Relaxed structures: C8H6N2O2S4

Hydrostatic pressure was applied to C8H6N2O2S4. The atoms and the lattice relaxed at each pressure.

C8H6N2O2S4 (P-1), relaxed in HSE06+D3 (VASP):
{"group": "P-1", "cell": {"a": 4.82, "b": 5.542, "c": 10.794, "alpha": 81.63, "beta": 80.16, "gamma": 85.1}, "sites": [["C", "2i", 0.0657, 0.4294, 0.7536], ["C", "2i", 0.2583, 0.033, 0.8496], ["C", "2i", 0.4162, 0.4731, 0.5563], ["C", "2i", 0.4633, 0.2462, 0.6412], ["H", "2i", 0.0647, 0.9382, 0.8614], ["H", "2i", 0.2727, 0.101, 0.9378], ["H", "2i", 0.4397, 0.909, 0.8241], ["N", "2i", 0.2589, 0.2351, 0.7482], ["O", "2i", 0.3447, 0.9074, 0.3797], ["S", "2i", 0.1289, 0.6467, 0.6197], ["S", "2i", 0.1931, 0.5354, 0.1307]]}

C8H6N2O2S4 (P-1), relaxed in rVV10 (our DFT code):
{"group": "P-1", "cell": {"a": 4.732, "b": 5.427, "c": 10.633, "alpha": 83.15, "beta": 81.35, "gamma": 86.11}, "sites": [["C", "2i", 0.0579, 0.4313, 0.7572], ["C", "2i", 0.2575, 0.0286, 0.854], ["C", "2i", 0.4157, 0.4729, 0.5572], ["C", "2i", 0.4636, 0.244, 0.6423], ["H", "2i", 0.058, 0.9312, 0.8661], ["H", "2i", 0.2777, 0.1029, 0.9435], ["H", "2i", 0.4408, 0.9017, 0.8274], ["N", "2i", 0.2549, 0.2332, 0.751], ["O", "2i", 0.3407, 0.9139, 0.3789], ["S", "2i", 0.1228, 0.654, 0.6211], ["S", "2i", 0.2062, 0.5315, 0.1245]]}

C8H6N2O2S4 (P-1), at 0.5 GPa, relaxed in HSE06+D3 (VASP):
{"group": "P-1", "cell": {"a": 4.746, "b": 5.469, "c": 10.621, "alpha": 82.05, "beta": 81.03, "gamma": 85.2}, "sites": [["C", "2i", 0.0626, 0.4301, 0.7549], ["C", "2i", 0.2585, 0.0293, 0.8523], ["C", "2i", 0.4155, 0.4729, 0.5566], ["C", "2i", 0.4634, 0.2433, 0.6421], ["H", "2i", 0.0615, 0.9344, 0.864], ["H", "2i", 0.2765, 0.0994, 0.9416], ["H", "2i", 0.441, 0.9028, 0.8267], ["N", "2i", 0.2573, 0.2325, 0.7495], ["O", "2i", 0.3426, 0.9128, 0.3788], ["S", "2i", 0.1262, 0.65, 0.6203], ["S", "2i", 0.1979, 0.5341, 0.1285]]}

C8H6N2O2S4 (P-1), at 0.5 GPa, relaxed in r2SCAN+D3(BJ) (our DFT code):
{"group": "P-1", "cell": {"a": 4.693, "b": 5.385, "c": 10.459, "alpha": 83.04, "beta": 82.01, "gamma": 86.53}, "sites": [["C", "2i", 0.0581, 0.4285, 0.7567], ["C", "2i", 0.2543, 0.0261, 0.8554], ["C", "2i", 0.4157, 0.4727, 0.5574], ["C", "2i", 0.4619, 0.2418, 0.6431], ["H", "2i", 0.0544, 0.9285, 0.8666], ["H", "2i", 0.2747, 0.1008, 0.9456], ["H", "2i", 0.4368, 0.8996, 0.8296], ["N", "2i", 0.253, 0.2303, 0.7512], ["O", "2i", 0.3446, 0.9152, 0.3771], ["S", "2i", 0.1258, 0.6525, 0.621], ["S", "2i", 0.2064, 0.5371, 0.1257]]}

C8H6N2O2S4 (P-1), at 1 GPa, relaxed in HSE06+D3 (VASP):
{"group": "P-1", "cell": {"a": 4.69, "b": 5.422, "c": 10.461, "alpha": 82.44, "beta": 81.87, "gamma": 85.38}, "sites": [["C", "2i", 0.0597, 0.4316, 0.7556], ["C", "2i", 0.2561, 0.0278, 0.8545], ["C", "2i", 0.415, 0.4732, 0.5569], ["C", "2i", 0.4624, 0.2415, 0.6429], ["H", "2i", 0.0568, 0.9326, 0.8654], ["H", "2i", 0.2756, 0.0992, 0.9452], ["H", "2i", 0.4397, 0.8996, 0.8293], ["N", "2i", 0.2548, 0.2316, 0.7506], ["O", "2i", 0.3427, 0.9164, 0.3778], ["S", "2i", 0.1249, 0.653, 0.6204], ["S", "2i", 0.2018, 0.5318, 0.1271]]}

C8H6N2O2S4 (P-1), at 1 GPa, relaxed in rVV10 (our DFT code):
{"group": "P-1", "cell": {"a": 4.649, "b": 5.336, "c": 10.376, "alpha": 83.69, "beta": 82.66, "gamma": 86.55}, "sites": [["C", "2i", 0.0545, 0.4321, 0.7588], ["C", "2i", 0.2558, 0.0242, 0.8583], ["C", "2i", 0.415, 0.4733, 0.5578], ["C", "2i", 0.4621, 0.2406, 0.6437], ["H", "2i", 0.0531, 0.9251, 0.8693], ["H", "2i", 0.2785, 0.1016, 0.9498], ["H", "2i", 0.4408, 0.8951, 0.8323], ["N", "2i", 0.2519, 0.2301, 0.7531], ["O", "2i", 0.3409, 0.9204, 0.377], ["S", "2i", 0.1219, 0.6588, 0.6218], ["S", "2i", 0.2109, 0.5301, 0.1217]]}

C8H6N2O2S4 (P-1), at 1.5 GPa, relaxed in HSE06+D3 (VASP):
{"group": "P-1", "cell": {"a": 4.645, "b": 5.385, "c": 10.33, "alpha": 82.73, "beta": 82.57, "gamma": 85.51}, "sites": [["C", "2i", 0.0574, 0.4327, 0.7562], ["C", "2i", 0.2538, 0.0265, 0.8564], ["C", "2i", 0.4146, 0.4734, 0.5572], ["C", "2i", 0.4613, 0.2402, 0.6437], ["H", "2i", 0.0527, 0.9311, 0.8666], ["H", "2i", 0.2746, 0.0992, 0.9481], ["H", "2i", 0.4382, 0.897, 0.8315], ["N", "2i", 0.2528, 0.2308, 0.7516], ["O", "2i", 0.343, 0.9194, 0.3767], ["S", "2i", 0.1244, 0.6557, 0.6206], ["S", "2i", 0.2052, 0.5304, 0.126]]}

C8H6N2O2S4 (P-1), at 1.5 GPa, relaxed in rVV10 (our DFT code):
{"group": "P-1", "cell": {"a": 4.614, "b": 5.31, "c": 10.283, "alpha": 83.82, "beta": 83.37, "gamma": 86.59}, "sites": [["C", "2i", 0.0532, 0.4335, 0.7585], ["C", "2i", 0.2543, 0.0232, 0.8595], ["C", "2i", 0.4148, 0.4733, 0.5579], ["C", "2i", 0.4613, 0.2392, 0.6442], ["H", "2i", 0.0501, 0.9241, 0.8701], ["H", "2i", 0.2784, 0.1014, 0.9518], ["H", "2i", 0.4398, 0.8929, 0.834], ["N", "2i", 0.2504, 0.2295, 0.7534], ["O", "2i", 0.3411, 0.9232, 0.3763], ["S", "2i", 0.122, 0.6613, 0.6213], ["S", "2i", 0.2125, 0.5289, 0.1219]]}

C8H6N2O2S4 (P-1), at 1.5 GPa, relaxed in r2SCAN+D3(BJ) (our DFT code):
{"group": "P-1", "cell": {"a": 4.613, "b": 5.317, "c": 10.205, "alpha": 83.41, "beta": 83.58, "gamma": 86.61}, "sites": [["C", "2i", 0.0544, 0.4314, 0.7573], ["C", "2i", 0.2508, 0.0234, 0.8592], ["C", "2i", 0.415, 0.4732, 0.5578], ["C", "2i", 0.4597, 0.2386, 0.6446], ["H", "2i", 0.0478, 0.9256, 0.8691], ["H", "2i", 0.2741, 0.1004, 0.9515], ["H", "2i", 0.4347, 0.894, 0.8344], ["N", "2i", 0.2491, 0.2286, 0.7528], ["O", "2i", 0.3457, 0.9219, 0.375], ["S", "2i", 0.1253, 0.6586, 0.6207], ["S", "2i", 0.2115, 0.5333, 0.1247]]}
